Relaxed structures: Sb4SSeTe4

One point defect at a time was put into a sheet of Sb4SSeTe4: Sb vacancy (site 2 of 4); Sb vacancy (site 4 of 4); Te vacancy (site 1 of 4). The perfect cell has 20 atoms. Its lattice was held, and the atoms relaxed.

A sheet of Sb4SSeTe4, relaxed in PBEsol (VASP):
20
Lattice="-4.1372 7.1607 0 -4.1372 -7.1607 0 0 0 20.3464" pbc="T T F"
Se -6.206 -1.209 6.546
Se -2.069 -1.209 6.546
S -4.137 -4.761 6.737
S -4.137 2.399 6.737
Sb -4.137 -2.428 7.974
Sb -6.206 1.226 8.026
Sb -2.069 1.226 8.026
Sb -4.137 4.733 7.974
Te -6.206 -3.573 10.03
Te -2.069 -3.573 10.03
Te -4.137 -0.004 10.004
Te -4.137 7.156 10.004
Sb -4.137 -4.78 12.015
Sb -4.137 2.38 12.015
Sb -6.206 -1.184 12.053
Sb -2.069 -1.184 12.053
Te -4.137 -2.387 13.797
Te -6.206 1.199 13.799
Te -2.069 1.199 13.799
Te -4.137 4.774 13.797

A neutral Sb vacancy (site 2 of 4) in a sheet of Sb4SSeTe4, 20-atom cell, spin-polarized, relaxed in PBEsol (VASP):
19
Lattice="-4.1372 7.1607 0 -4.1372 -7.1607 0 0 0 20.3464" pbc="T T F"
Se -2.069 -1.298 6.481
Se -6.206 -1.224 6.599
S -4.292 -4.67 6.653
S -3.982 2.491 6.653
Sb -4.23 -2.473 7.805
Sb -2.069 1.437 7.813
Sb -4.044 4.688 7.805
Te -8.2 0.031 10.184
Te -4.211 0.031 10.184
Te -6.206 3.481 10.192
Te -2.069 3.55 10.166
Sb -2.069 -1.197 11.879
Sb -4.118 -4.803 12.089
Sb -6.206 -1.168 12.082
Sb -4.157 2.358 12.089
Te -4.056 -2.356 13.799
Te -2.069 1.091 13.811
Te -4.218 4.805 13.799
Te -6.206 1.17 13.881

A neutral Sb vacancy (site 4 of 4) in a sheet of Sb4SSeTe4, 20-atom cell, spin-polarized, relaxed in PBEsol (VASP):
19
Lattice="-4.1372 7.1607 0 -4.1372 -7.1607 0 0 0 20.3464" pbc="T T F"
Se -2.025 -1.455 6.646
Se -6.278 -1.402 6.602
S -4.2 -4.826 6.717
S -4.143 2.226 6.789
Sb -4.216 -2.551 7.853
Sb -2.138 1.119 8.009
Sb -6.165 1.123 8.072
Sb -4.14 4.632 8.288
Te -4.174 -0.121 9.997
Te -4.15 7.07 9.961
Te -2.182 -3.683 10.143
Te -2 3.367 10.154
Sb -4.26 2.375 11.792
Sb -6.28 -1.2 12.064
Sb -2.024 -0.987 12.235
Te -1.254 1.534 13.459
Te -6.737 1.216 13.601
Te -4.207 4.662 13.789
Te -4.208 -1.014 14.141

A neutral Te vacancy (site 1 of 4) in a sheet of Sb4SSeTe4, 20-atom cell, relaxed in PBEsol (VASP):
19
Lattice="-4.1372 7.1607 0 -4.1372 -7.1607 0 0 0 20.3464" pbc="T T F"
Se -6.206 -1.445 6.633
Se -2.069 -1.201 6.56
S -4.022 -4.744 6.746
S -4.252 2.416 6.746
Sb -4.143 -2.528 7.942
Sb -4.131 4.633 7.942
Sb -2.069 1.097 8.136
Sb -6.206 1.701 8.283
Te -8.249 0.003 10.034
Te -4.163 0.003 10.034
Te -6.206 -3.571 10.061
Sb -4.025 -4.762 11.86
Sb -4.249 2.399 11.86
Sb -2.069 -1.239 11.98
Sb -6.206 -1.224 12.163
Te -2.069 1.241 13.508
Te -4.116 -2.377 13.823
Te -6.206 1.224 13.794
Te -4.158 4.784 13.823
